Crystal record: LiBS2 (R3m)

LiBS2 was built from LiBSe2 (R3m; itself made from ZnTe by substitution) by replacing Se by S.

The geometry is from PBE (GPAW, 450 eV cutoff) under symmetry constraints. Values from the machine-learned potential MACE-MPA-0 and r2SCAN (GPAW) follow a separate relaxation.

Computing times, on virtual CPUs of a shared server
Method | k-points | One run
PBE (GPAW) | 9×9×9 | 47 s on 2 CPUs
r2SCAN (GPAW) | 9×9×9 | 1.8 min on 4 CPUs
MACE-MPA-0 | n/a | under 1 s on 1 CPU
One run is the wall time to compute the 4-atom cell from scratch, at fixed geometry with those k-points, plus any analysis of its bands, orbitals and charges, which differs between methods.

A machine-learned potential finds that this structure, once disturbed, distorts and gains at least 173 meV per atom. The formation energy's elemental references include the S8 molecule.

The crystal is trigonal (R3m). Its primitive cell in JSON:
{"lattice_angstrom": [[-3.3756, 0.0, 0.0], [1.6878, -2.9234, 0.0], [1.6878, 0.9745, 6.2425]], "species": ["Li", "B", "S", "S"], "fractional": [[0.4989, 0.2494, 0.7483], [0.5231, 0.7616, 0.2847], [0.7114, 0.8557, 0.5671], [0.7666, 0.3833, 0.1499]]}

Li has 4 S at 2.25 to 2.51 Å; B has 4 S at 1.76 to 2.12 Å.

At 0 K, PBE finds no imaginary vibration at the zone centre, though PBE in the program VASP finds it unstable against strain.

Band gap (eV): PBE gives 1.03, r2SCAN gives 1.31
Formation energy (eV/atom): PBE gives −0.529, MACE-MPA-0 gives −0.502
Volume per atom (Å³): PBE gives 15.40, MACE-MPA-0 gives 15.07, r2SCAN gives 15.22
Harmonic-mean electron mass (m_e): PBE gives 0.486
Harmonic-mean hole mass (m_e): PBE gives 0.79
Highest TO phonon at Γ (cm⁻¹): PBE gives 928, MACE-MPA-0 gives 773

In PBE the gap is indirect; the valence edge is mainly S p.